Relaxed structures: ZrN

Films of ZrN with (110) faces were cut to different thicknesses. Each has the bulk's composition, and bare surfaces. The in-plane lattice was held at the bulk's, and all atoms relaxed.

The (110) surface of ZrN (Fm-3m), 9.7 Å film, relaxed in PBE (VASP):
12
Lattice="3.2502 0 0 0 4.5965 0 0 0 21.1214" pbc="T T F"
Zr 1.625 0 6.644
N 1.625 2.298 6.582
Zr 0 2.298 8.035
N 0 0 8.095
Zr 1.625 0 9.716
N 1.625 2.298 9.761
N 0 0 11.36
Zr 0 2.298 11.405
N 1.625 2.298 13.026
Zr 1.625 0 13.086
N 0 0 14.54
Zr 0 2.298 14.478

The (110) surface of ZrN (Fm-3m), 11.4 Å film, relaxed in PBE (VASP):
14
Lattice="3.2502 0 0 0 4.5965 0 0 0 22.7457" pbc="T T F"
Zr 1.625 0 6.643
N 1.625 2.298 6.594
N 0 0 8.078
Zr 0 2.298 8.051
Zr 1.625 0 9.726
N 1.625 2.298 9.781
N 0 0 11.373
Zr 0 2.298 11.373
Zr 1.625 0 13.019
N 1.625 2.298 12.964
N 0 0 14.668
Zr 0 2.298 14.694
Zr 1.625 0 16.103
N 1.625 2.298 16.151
